Crystal record: Ti3CuZn2 (P4/mmm)

The starting structure is a calculated one from the Alexandria database (agm003435739).

How was it computed?
The geometry is from r2SCAN (our DFT code, 500 eV cutoff) under symmetry constraints. Single-point runs followed with the hybrid HSE06 (our DFT code). Values from PBEsol (our DFT code) and the machine-learned potential PET-OMat-S follow a separate relaxation.

Computing times, on virtual CPUs of a shared AMD EPYC server
Method | k-points | One run
r2SCAN (our DFT code) | 15×15×4 | 46 s on 1 CPU
r2SCAN (VASP) | 15×15×4 | not given
PBEsol (our DFT code) | 15×15×4 | 38 s on 1 CPU
r2SCAN+D3(BJ) (our DFT code) | 15×15×4 | 41 s on 1 CPU
HSE06 (our DFT code) | 14×14×4 | 38 s on 8 CPUs
HSE03 (our DFT code) | 14×14×4 | 35 s on 8 CPUs
PET-OMat-S | n/a | under 1 s on 1 CPU
One run is the wall time to compute the 6-atom cell from scratch, at fixed geometry with those k-points, plus any analysis of its bands, orbitals and charges, which differs between methods.

HSE06 tends to make a metal's bands too wide and its moments too large, so a GGA is often nearer to measurement. The density of states is a broadened average over interpolated bands, and can be 20% or more from the value at the Fermi level itself.

Where are the atoms?
The crystal is tetragonal (P4/mmm). Its primitive cell in POSCAR format:
Ti3CuZn2
1.0
2.8075 0 0
0 2.8075 0
0 0 11.285
Ti Cu Zn
3 1 2
Direct
0 0 0
0 0 0.3403
0 0 0.6597
0.5 0.5 0.5
0.5 0.5 0.1702
0.5 0.5 0.8298

What does the calculation predict?
Method | Formation energy (eV/atom) | Volume per atom (Å³) | Density of states at E_F (states/eV per atom) | Highest phonon at Γ (cm⁻¹)
r2SCAN | −0.157 | 14.82 | 1.11 | n/a
HSE06 | n/a | n/a | 0.77 | n/a
PBEsol | −0.162 | 14.48 | 1.16 | 243
PET-OMat-S | −0.153 | 15.16 | n/a | 233

It has no band gap in r2SCAN, and the states at the Fermi level are mainly Ti d. It has none in HSE06 or HSE03 either.

What is known of its stability?
At 0 K, PBEsol finds it unstable against strain.